Li4FeAl3O8 (R-3m)

The starting structure is that of Li4MnNi3O8 (R-3m), with Mn replaced by Fe, and Ni replaced by Al.

Method
VASP relaxed the atoms and the lattice in PBE+U, with PBE PAW potentials (Li_sv, O, Al, Fe_pv), a 520 eV cutoff, Gaussian smearing of 0.05 eV, U = 5.3 eV on Fe d and 5×5×5 k-points along the computed cell's own vectors. r2SCAN was run once at that geometry, with no U, from the same starting spins. The spins are collinear and spin–orbit coupling is left out, so no moment has an orbital part. An atom's moment is the part within a sphere round it, so the atoms' moments needn't add up to the cell's. In a test, such moments on V to Ni lay typically 0.2 to 0.4 μB from measured ordered moments.

Computing times, on virtual CPUs of a shared Intel Xeon server
Method | k-points | Work | Runs | Total CPU time
PBE+U (VASP) | 5×5×5 | 1 cell of 16 atoms, relaxed | 4 | 11 min
r2SCAN (VASP) | 5×5×5 | 1 cell of 16 atoms, fixed geometry | 1 | 12 min
A total includes any relaxation, mostly from another method's geometry, and further runs for band edges, spin states, other properties or references, whose cells and meshes can differ.

The PBE+U formation energy is against the pure elements, each relaxed by the same method but with no U on Fe. It includes the fitted corrections of Wang et al. (2021) that the Materials Project uses: −0.687 eV for each O and −2.256 eV for each Fe. In a test on known compounds, such values lay typically 0.05 eV per atom from measured enthalpies, and over 0.18 in one case of ten. It doesn't show whether the crystal is stable against other compounds.

Structure
The crystal is trigonal, R-3m (No. 166, hexagonal axes), with a = 5.736 Å, c = 14.411 Å. These and the sites are of the conventional cell, and the computed one has 16 atoms.

Element | Site | Position | Spin moment in PBE+U (μB) | Spin moment in r2SCAN (μB)
Li | 9e | 0, 1/2, 0 | 0.00 | 0.00
Li | 3a | 0, 0, 0 | 0.01 | 0.00
O | 18h | 0.1605, 0.3210, 0.0936 | 0.09 | 0.12
O | 6c | 0, 0, 0.2386 | 0.00 | 0.00
Al | 9d | 0, 1/2, 1/2 | 0.00 | 0.00
Fe | 3b | 0, 0, 1/2 | 4.27 | 4.12

Results
Property | Method and value
Net spin moment of the 16-atom cell | PBE+U gives 5.00 μB, r2SCAN gives 5.00 μB
Formation energy | PBE+U gives −2.785 eV/atom
Volume | PBE+U gives 8.55 Å³ per atom

In PBE+U the state given has parallel spins, and a gap at the computed k-points. Its spins started with sizes of 5 μB on Fe. The crystal was relaxed from a start with parallel spins. No other order was tried, so the true one is left open. The relaxation kept the symmetry of the atoms and their starting spins. Any distortions of under 0.02 Å were then averaged out.